Relaxed structures: Cd5HgSeTe5

In Cd5HgSeTe5, one Hg atom in 4 was replaced by Zn, Ga or Sb. All runs used one cell of 48 atoms, in which the atoms and the lattice relaxed.

Cd5HgSeTe5 (P3m1), relaxed in HSE06:
{"group": "P3m1", "cell": {"a": 4.591, "c": 22.53}, "sites": [["Cd", "1a", 0, 0, 0.1619], ["Cd", "1a", 0, 0, 0.8414], ["Cd", "1c", "2/3", "1/3", 0.3318], ["Cd", "1c", "2/3", "1/3", 0.6713], ["Cd", "1c", "2/3", "1/3", 0.9919], ["Hg", "1a", 0, 0, 0.5018], ["Se", "1a", 0, 0, 0.9597], ["Te", "1a", 0, 0, 0.2882], ["Te", "1a", 0, 0, 0.6279], ["Te", "1c", "2/3", "1/3", 0.1184], ["Te", "1c", "2/3", "1/3", 0.4581], ["Te", "1c", "2/3", "1/3", 0.7976]]}

Zn substituting for Hg in Cd5HgSeTe5 (P3m1), 1 in 4, relaxed in r2SCAN:
{"group": "P3m1", "cell": {"a": 9.146, "c": 22.468}, "sites": [["Cd", "1a", 0, 0, 0.1611], ["Cd", "1a", 0, 0, 0.842], ["Cd", "1c", "2/3", "1/3", 0.3307], ["Cd", "1c", "2/3", "1/3", 0.6711], ["Cd", "1c", "2/3", "1/3", 0.9919], ["Cd", "3d", 0.0004, 0.5002, 0.1632], ["Cd", "3d", 0.0007, 0.5004, 0.8407], ["Cd", "3d", 0.1646, 0.3292, 0.6699], ["Cd", "3d", 0.165, 0.3301, 0.3342], ["Cd", "3d", 0.1671, 0.3341, 0.9917], ["Hg", "3d", 0.0007, 0.5004, 0.5014], ["Se", "1a", 0, 0, 0.9602], ["Se", "3d", 0.5, 0.0001, 0.9592], ["Te", "1a", 0, 0, 0.2874], ["Te", "1a", 0, 0, 0.6207], ["Te", "1c", "2/3", "1/3", 0.1189], ["Te", "1c", "2/3", "1/3", 0.4569], ["Te", "1c", "2/3", "1/3", 0.7973], ["Te", "3d", 0.0003, 0.5002, 0.6279], ["Te", "3d", 0.0026, 0.5013, 0.2896], ["Te", "3d", 0.1589, 0.3178, 0.4608], ["Te", "3d", 0.166, 0.3319, 0.7964], ["Te", "3d", 0.1671, 0.3343, 0.1183], ["Zn", "1a", 0, 0, 0.5016]]}

Zn substituting for Hg in Cd5HgSeTe5 (P3m1), 1 in 4, relaxed in PBEsol:
{"group": "P3m1", "cell": {"a": 9.054, "c": 22.242}, "sites": [["Cd", "1a", 0, 0, 0.1612], ["Cd", "1a", 0, 0, 0.842], ["Cd", "1c", "2/3", "1/3", 0.3307], ["Cd", "1c", "2/3", "1/3", 0.671], ["Cd", "1c", "2/3", "1/3", 0.992], ["Cd", "3d", 0.0004, 0.5002, 0.1634], ["Cd", "3d", 0.0007, 0.5004, 0.8405], ["Cd", "3d", 0.1646, 0.3292, 0.6699], ["Cd", "3d", 0.165, 0.33, 0.3343], ["Cd", "3d", 0.1671, 0.3342, 0.9917], ["Hg", "3d", 0.0007, 0.5003, 0.5014], ["Se", "1a", 0, 0, 0.9603], ["Se", "3d", 0.5, 0.0001, 0.9593], ["Te", "1a", 0, 0, 0.2874], ["Te", "1a", 0, 0, 0.6208], ["Te", "1c", "2/3", "1/3", 0.1191], ["Te", "1c", "2/3", "1/3", 0.4568], ["Te", "1c", "2/3", "1/3", 0.7972], ["Te", "3d", 0.0004, 0.5002, 0.6278], ["Te", "3d", 0.0027, 0.5013, 0.2896], ["Te", "3d", 0.1591, 0.3182, 0.4607], ["Te", "3d", 0.166, 0.3319, 0.7963], ["Te", "3d", 0.1672, 0.3344, 0.1184], ["Zn", "1a", 0, 0, 0.5015]]}

Zn substituting for Hg in Cd5HgSeTe5 (P3m1), 1 in 4, relaxed in HSE06:
{"group": "P3m1", "cell": {"a": 9.153, "c": 22.482}, "sites": [["Cd", "1a", 0, 0, 0.1616], ["Cd", "1a", 0, 0, 0.8415], ["Cd", "1c", "2/3", "1/3", 0.3313], ["Cd", "1c", "2/3", "1/3", 0.6708], ["Cd", "1c", "2/3", "1/3", 0.9921], ["Cd", "3d", 0.0003, 0.5002, 0.1632], ["Cd", "3d", 0.0006, 0.5003, 0.8405], ["Cd", "3d", 0.1649, 0.3299, 0.6697], ["Cd", "3d", 0.1654, 0.3307, 0.3342], ["Cd", "3d", 0.167, 0.334, 0.9919], ["Hg", "3d", 0.0007, 0.5004, 0.5013], ["Se", "1a", 0, 0, 0.9598], ["Se", "3d", 0, 0.5, 0.9591], ["Te", "1a", 0, 0, 0.288], ["Te", "1a", 0, 0, 0.6213], ["Te", "1c", "2/3", "1/3", 0.1191], ["Te", "1c", "2/3", "1/3", 0.4576], ["Te", "1c", "2/3", "1/3", 0.7971], ["Te", "3d", 0.0002, 0.5001, 0.6276], ["Te", "3d", 0.0021, 0.501, 0.2897], ["Te", "3d", 0.1599, 0.3197, 0.4608], ["Te", "3d", 0.1661, 0.3322, 0.7962], ["Te", "3d", 0.167, 0.334, 0.1186], ["Zn", "1a", 0, 0, 0.5016]]}

Ga substituting for Hg in Cd5HgSeTe5 (P3m1), 1 in 4, spin-polarized, relaxed in r2SCAN:
{"group": "P3m1", "cell": {"a": 9.186, "c": 22.457}, "sites": [["Cd", "1a", 0, 0, 0.1605], ["Cd", "1a", 0, 0, 0.8425], ["Cd", "1c", "2/3", "1/3", 0.3297], ["Cd", "1c", "2/3", "1/3", 0.673], ["Cd", "1c", "2/3", "1/3", 0.991], ["Cd", "3d", 0.0002, 0.5001, 0.1621], ["Cd", "3d", 0.0013, 0.5007, 0.8414], ["Cd", "3d", 0.1654, 0.3309, 0.3327], ["Cd", "3d", 0.1658, 0.3316, 0.6705], ["Cd", "3d", 0.167, 0.334, 0.991], ["Ga", "1a", 0, 0, 0.4989], ["Hg", "3d", 0.5016, 0.0032, 0.5024], ["Se", "1a", 0, 0, 0.9605], ["Se", "3d", 0.0002, 0.5001, 0.9597], ["Te", "1a", 0, 0, 0.2877], ["Te", "1a", 0, 0, 0.6213], ["Te", "1c", "2/3", "1/3", 0.1188], ["Te", "1c", "2/3", "1/3", 0.4566], ["Te", "1c", "2/3", "1/3", 0.7987], ["Te", "3d", 0.0022, 0.5011, 0.2893], ["Te", "3d", 0.162, 0.324, 0.4606], ["Te", "3d", 0.1659, 0.3318, 0.7968], ["Te", "3d", 0.167, 0.3341, 0.1184], ["Te", "3d", 0.5005, 0.001, 0.6287]]}

Ga substituting for Hg in Cd5HgSeTe5 (P3m1), 1 in 4, spin-polarized, relaxed in PBEsol:
{"group": "P3m1", "cell": {"a": 9.092, "c": 22.241}, "sites": [["Cd", "1a", 0, 0, 0.1605], ["Cd", "1a", 0, 0, 0.8424], ["Cd", "1c", "2/3", "1/3", 0.3295], ["Cd", "1c", "2/3", "1/3", 0.6731], ["Cd", "1c", "2/3", "1/3", 0.9911], ["Cd", "3d", 0.0002, 0.5001, 0.1622], ["Cd", "3d", 0.0014, 0.5007, 0.8412], ["Cd", "3d", 0.1654, 0.3308, 0.3328], ["Cd", "3d", 0.1658, 0.3316, 0.6706], ["Cd", "3d", 0.167, 0.334, 0.991], ["Ga", "1a", 0, 0, 0.4989], ["Hg", "3d", 0.5017, 0.0035, 0.5025], ["Se", "1a", 0, 0, 0.9606], ["Se", "3d", 0.0001, 0.5001, 0.9598], ["Te", "1a", 0, 0, 0.2876], ["Te", "1a", 0, 0, 0.6218], ["Te", "1c", "2/3", "1/3", 0.1188], ["Te", "1c", "2/3", "1/3", 0.4564], ["Te", "1c", "2/3", "1/3", 0.7986], ["Te", "3d", 0.0023, 0.5011, 0.2892], ["Te", "3d", 0.1626, 0.3252, 0.4604], ["Te", "3d", 0.1659, 0.3318, 0.7968], ["Te", "3d", 0.1671, 0.3341, 0.1184], ["Te", "3d", 0.5005, 0.001, 0.6287]]}

Sb substituting for Hg in Cd5HgSeTe5 (P3m1), 1 in 4, spin-polarized, relaxed in r2SCAN:
{"group": "P3m1", "cell": {"a": 9.191, "c": 22.716}, "sites": [["Cd", "1a", 0, 0, 0.1628], ["Cd", "1a", 0, 0, 0.8427], ["Cd", "1c", "2/3", "1/3", 0.331], ["Cd", "1c", "2/3", "1/3", 0.6734], ["Cd", "1c", "2/3", "1/3", 0.9911], ["Cd", "3d", 0.1627, 0.3253, 0.6759], ["Cd", "3d", 0.1662, 0.3323, 0.9916], ["Cd", "3d", 0.1693, 0.3386, 0.327], ["Cd", "3d", 0.5002, 0.0003, 0.1591], ["Cd", "3d", 0.5006, 0.0011, 0.8439], ["Hg", "3d", 0.5043, 0.0086, 0.5088], ["Sb", "1a", 0, 0, 0.4816], ["Se", "1a", 0, 0, 0.9602], ["Se", "3d", 0.0001, 0.5001, 0.9609], ["Te", "1a", 0, 0, 0.2885], ["Te", "1a", 0, 0, 0.6308], ["Te", "1c", "2/3", "1/3", 0.1166], ["Te", "1c", "2/3", "1/3", 0.4575], ["Te", "1c", "2/3", "1/3", 0.799], ["Te", "3d", 0.0026, 0.5013, 0.6319], ["Te", "3d", 0.1659, 0.3317, 0.1177], ["Te", "3d", 0.1673, 0.3346, 0.8007], ["Te", "3d", 0.1802, 0.3604, 0.4526], ["Te", "3d", 0.5018, 0.0036, 0.2848]]}

Sb substituting for Hg in Cd5HgSeTe5 (P3m1), 1 in 4, spin-polarized, relaxed in PBEsol:
{"group": "P3m1", "cell": {"a": 9.1, "c": 22.468}, "sites": [["Cd", "1a", 0, 0, 0.1629], ["Cd", "1a", 0, 0, 0.8427], ["Cd", "1c", "2/3", "1/3", 0.3315], ["Cd", "1c", "2/3", "1/3", 0.6735], ["Cd", "1c", "2/3", "1/3", 0.991], ["Cd", "3d", 0.1633, 0.3266, 0.6755], ["Cd", "3d", 0.1663, 0.3326, 0.9916], ["Cd", "3d", 0.1692, 0.3384, 0.327], ["Cd", "3d", 0.5002, 0.0004, 0.1594], ["Cd", "3d", 0.5004, 0.0008, 0.8436], ["Hg", "3d", 0.5038, 0.0077, 0.5081], ["Sb", "1a", 0, 0, 0.4848], ["Se", "1a", 0, 0, 0.9603], ["Se", "3d", 0.0002, 0.5001, 0.9609], ["Te", "1a", 0, 0, 0.2887], ["Te", "1a", 0, 0, 0.6299], ["Te", "1c", "2/3", "1/3", 0.1168], ["Te", "1c", "2/3", "1/3", 0.4578], ["Te", "1c", "2/3", "1/3", 0.7991], ["Te", "3d", 0.0023, 0.5012, 0.6318], ["Te", "3d", 0.1659, 0.3318, 0.1178], ["Te", "3d", 0.1671, 0.3342, 0.8003], ["Te", "3d", 0.1798, 0.3595, 0.4527], ["Te", "3d", 0.5019, 0.0038, 0.285]]}
